Relaxed structures: SrPbTi2O6

Biaxial strain was applied to SrPbTi2O6 in the (001) plane. Positive strain is tensile. The atoms and the rest of the lattice relaxed, so that the only stress is the imposed one.

SrPbTi2O6 (P4/mmm), -1% biaxial strain in the (001) plane, relaxed in PBEsol (GPAW):
{"group": "P4/mmm", "cell": {"a": 3.871, "c": 7.883}, "sites": [["O", "1c", 0.5, 0.5, 0], ["O", "1d", 0.5, 0.5, 0.5], ["O", "4i", 0, 0.5, 0.2552], ["Pb", "1a", 0, 0, 0], ["Sr", "1b", 0, 0, 0.5], ["Ti", "2h", 0.5, 0.5, 0.2518]]}

SrPbTi2O6 (P4/mmm), -2% biaxial strain in the (001) plane, relaxed in PBEsol (GPAW):
{"group": "P4/mmm", "cell": {"a": 3.832, "c": 7.942}, "sites": [["O", "1c", 0.5, 0.5, 0], ["O", "1d", 0.5, 0.5, 0.5], ["O", "4i", 0, 0.5, 0.2555], ["Pb", "1a", 0, 0, 0], ["Sr", "1b", 0, 0, 0.5], ["Ti", "2h", 0.5, 0.5, 0.2521]]}

SrPbTi2O6 (P4/mmm), -3% biaxial strain in the (001) plane, relaxed in r2SCAN (VASP):
{"group": "P4/mmm", "cell": {"a": 3.808, "c": 8.042}, "sites": [["O", "1c", 0.5, 0.5, 0], ["O", "1d", 0.5, 0.5, 0.5], ["O", "4i", 0, 0.5, 0.2555], ["Pb", "1a", 0, 0, 0], ["Sr", "1b", 0, 0, 0.5], ["Ti", "2h", 0.5, 0.5, 0.2524]]}

SrPbTi2O6 (P4/mmm), -3% biaxial strain in the (001) plane, relaxed in PBEsol (GPAW):
{"group": "P4/mmm", "cell": {"a": 3.793, "c": 8.005}, "sites": [["O", "1c", 0.5, 0.5, 0], ["O", "1d", 0.5, 0.5, 0.5], ["O", "4i", 0, 0.5, 0.2559], ["Pb", "1a", 0, 0, 0], ["Sr", "1b", 0, 0, 0.5], ["Ti", "2h", 0.5, 0.5, 0.2524]]}

SrPbTi2O6 (P4/mmm), -3% biaxial strain in the (001) plane, relaxed in r2SCAN+rVV10 (VASP):
{"group": "P4/mmm", "cell": {"a": 3.794, "c": 8.002}, "sites": [["O", "1c", 0.5, 0.5, 0], ["O", "1d", 0.5, 0.5, 0.5], ["O", "4i", 0, 0.5, 0.254], ["Pb", "1a", 0, 0, 0], ["Sr", "1b", 0, 0, 0.5], ["Ti", "2h", 0.5, 0.5, 0.2515]]}

SrPbTi2O6 (P4/mmm), -3% biaxial strain in the (001) plane, other dimensions held, relaxed in r2SCAN (VASP):
{"group": "P4/mmm", "cell": {"a": 3.808, "c": 7.858}, "sites": [["O", "1c", 0.5, 0.5, 0], ["O", "1d", 0.5, 0.5, 0.5], ["O", "4i", 0, 0.5, 0.2553], ["Pb", "1a", 0, 0, 0], ["Sr", "1b", 0, 0, 0.5], ["Ti", "2h", 0.5, 0.5, 0.2519]]}

SrPbTi2O6 (P4/mmm), -3% biaxial strain in the (001) plane, other dimensions held, relaxed in PBEsol (GPAW):
{"group": "P4/mmm", "cell": {"a": 3.793, "c": 7.827}, "sites": [["O", "1c", 0.5, 0.5, 0], ["O", "1d", 0.5, 0.5, 0.5], ["O", "4i", 0, 0.5, 0.2556], ["Pb", "1a", 0, 0, 0], ["Sr", "1b", 0, 0, 0.5], ["Ti", "2h", 0.5, 0.5, 0.2519]]}
